ZrPd3Si2Ge2 (Pm)

This crystal was built from HfPt3Si2Ge2 (Pm; itself made from PtSi by substitution) by replacing Hf by Zr, then replacing Pt by Pd.

How was it computed?
VASP relaxed the cell in r2SCAN, with PBE PAW potentials (Si, Ge_d, Zr_sv, Pd), a 500 eV cutoff, Gaussian smearing of 0.1 eV. A copy was also relaxed with the machine-learned potential MACE-MPA-0.

Computing times, on virtual CPUs of a shared server
Method | k-points | One run
r2SCAN (VASP) | 7×11×6 | not given
r2SCAN (GPAW) | 7×11×6 | 11 min on 8 CPUs
TPSS (VASP) | 7×11×6 | not given
MACE-MPA-0 | n/a | under 1 s on 1 CPU
One run is the wall time to compute the 8-atom cell from scratch, at fixed geometry with those k-points, plus any analysis of its bands, orbitals and charges, which differs between methods.

The cell's proportions changed by 26% as it relaxed. The density of states is a broadened average over interpolated bands, and can be 20% or more from the value at the Fermi level itself.

Where are the atoms?
data_ZrPd3Si2Ge2
_symmetry_space_group_name_H-M 'Pm'
_symmetry_Int_Tables_number 6
_cell_length_a 5.966
_cell_length_b 3.316
_cell_length_c 6.7
_cell_angle_alpha 90
_cell_angle_beta 91.65
_cell_angle_gamma 90
loop_
_atom_site_label
_atom_site_fract_x
_atom_site_fract_y
_atom_site_fract_z
Si1 0.3458 0.5 0.0459
Si2 0.8075 0.5 0.4579
Ge1 0.6728 0 0.9232
Ge2 0.1677 0 0.5731
Zr1 0.0108 0 0.1947
Pd1 0.5005 0 0.3029
Pd2 0.4921 0.5 0.6864
Pd3 0.0028 0.5 0.8159

What is known of its stability?
At 0 K, MACE-MPA-0 finds a vibration that is very soft or unstable.

What does the calculation predict?
Property | Method and value
Formation energy (eV/atom) | r2SCAN gives −0.380, MACE-MPA-0 gives −0.438
Volume per atom (Å³) | r2SCAN gives 16.56, MACE-MPA-0 gives 16.75
Bulk modulus (GPa) | MACE-MPA-0 gives 104
Density of states at E_F (states/eV per atom) | r2SCAN gives 0.47

It has no band gap in r2SCAN, and the states at the Fermi level are mainly Pd d and Zr d.